Relaxed structures: Tc

In pure Tc, every Tc atom was replaced by Ti or Re. Each began in the structure of Tc, and the atoms and the lattice relaxed within its symmetry.

Tc (P63/mmc), relaxed in PBE (VASP):
{"group": "P6_3/mmc", "cell": {"a": 2.75, "c": 4.4}, "sites": [["Tc", "2c", "1/3", "2/3", 0.25]]}

Tc (P63/mmc), relaxed in WC (Quantum ESPRESSO):
{"group": "P6_3/mmc", "cell": {"a": 2.73, "c": 4.366}, "sites": [["Tc", "2c", "1/3", "2/3", 0.25]]}

Ti (P63/mmc), relaxed in WC (Quantum ESPRESSO):
{"group": "P6_3/mmc", "cell": {"a": 2.903, "c": 4.586}, "sites": [["Ti", "2c", "1/3", "2/3", 0.25]]}

Re (P63/mmc), relaxed in PBE (VASP):
{"group": "P6_3/mmc", "cell": {"a": 2.774, "c": 4.481}, "sites": [["Re", "2c", "1/3", "2/3", 0.25]]}
